Crystal record: WSiGe (Cmme)

WSiGe was modelled from WSi2 (I4/mmm) by making a 2 + 2 superlattice of Si and Ge (110) planes.

LDA: plane-wave DFT, gave the structure
PET-MAD-S 1.6: machine-learned potential, relaxed for itself
r2SCAN+D3(BJ): meta-GGA DFT, relaxed for itself

Computing times, on virtual CPUs of a shared Intel Xeon (Granite Rapids) server
Method | k-points | One run
LDA | 9×9×4 | 3.2 min on 1 CPU
r2SCAN+D3(BJ) | 9×9×4 | 2.4 min on 2 CPUs
PET-MAD-S 1.6 | n/a | under 1 s on 1 CPU
One run is the wall time to compute the 12-atom cell from scratch, at fixed geometry with those k-points, plus any analysis of its bands, orbitals and charges, which differs between methods.

The density of states is a broadened average over interpolated bands, and can be 20% or more from the value at the Fermi level itself.

The crystal is orthorhombic (Cmme). Its primitive cell in extended XYZ format, in Å:
12
Lattice="2.2893 -3.9731 0 -4.5855 0.0115 0 0 0 -9.1551" pbc="T T T"
Ge -0.016 -2.637 -0.027
Ge -3.453 -0.645 -6.839
Ge -2.28 -1.325 -0.027
Ge 1.157 -3.317 -6.839
Si -0.026 -2.631 -4.549
Si -3.463 -0.639 -2.318
Si -2.27 -1.33 -4.549
Si 1.167 -3.323 -2.318
W 0 0 -0.045
W 0 0 -4.538
W -1.148 -1.981 -2.328
W -1.148 -1.981 -6.822

Formation energy (eV/atom): LDA gives −0.217, PET-MAD-S 1.6 gives −0.065, r2SCAN+D3(BJ) gives −0.128
Volume per atom (Å³): LDA gives 13.88, PET-MAD-S 1.6 gives 14.20, r2SCAN+D3(BJ) gives 14.03
Bulk modulus (GPa): LDA gives 219, PET-MAD-S 1.6 gives 189
Density of states within 0.4 eV of E_F (states/eV per atom): LDA gives 0.19, r2SCAN+D3(BJ) gives 0.15
Shear modulus (GPa): LDA gives 178, PET-MAD-S 1.6 gives 154

It has no band gap in LDA, and the states at the Fermi level are mainly W d.

At 0 K, LDA finds no imaginary vibration at the zone centre.